Relaxed structures: CrSb

In CrSb, the spins of the Cr atoms were started parallel, alternating in sign from one plane of Cr to the next, or absent. The atoms, the lattice and the sizes of the moments relaxed in each state.

CrSb (P63/mmc), spins ferromagnetic, relaxed in PBEsol (VASP):
{"group": "P6_3/mmc", "cell": {"a": 3.945, "c": 5.726}, "sites": [["Cr", "2a", 0, 0, 0], ["Sb", "2d", "1/3", "2/3", 0.75]]}

CrSb (P63/mmc), spins ferromagnetic, relaxed in r2SCAN (VASP):
{"group": "P6_3/mmc", "cell": {"a": 4.009, "c": 6.067}, "sites": [["Cr", "2a", 0, 0, 0], ["Sb", "2d", "1/3", "2/3", 0.75]]}

CrSb (P63/mmc), spins alternating (0001) planes, relaxed in PBEsol (VASP):
{"group": "P6_3/mmc", "cell": {"a": 4.121, "c": 5.221}, "sites": [["Cr", "2a", 0, 0, 0], ["Sb", "2d", "1/3", "2/3", 0.75]]}

CrSb (P63/mmc), spins alternating (0001) planes, relaxed in r2SCAN (VASP):
{"group": "P6_3/mmc", "cell": {"a": 4.174, "c": 5.533}, "sites": [["Cr", "2a", 0, 0, 0], ["Sb", "2d", "1/3", "2/3", 0.75]]}

CrSb (P63/mmc), no spin, relaxed in PBEsol (VASP):
{"group": "P6_3/mmc", "cell": {"a": 4.137, "c": 4.849}, "sites": [["Cr", "2a", 0, 0, 0], ["Sb", "2d", "1/3", "2/3", 0.75]]}

CrSb (P63/mmc), no spin, relaxed in r2SCAN (VASP):
{"group": "P6_3/mmc", "cell": {"a": 4.171, "c": 4.872}, "sites": [["Cr", "2a", 0, 0, 0], ["Sb", "2d", "1/3", "2/3", 0.75]]}
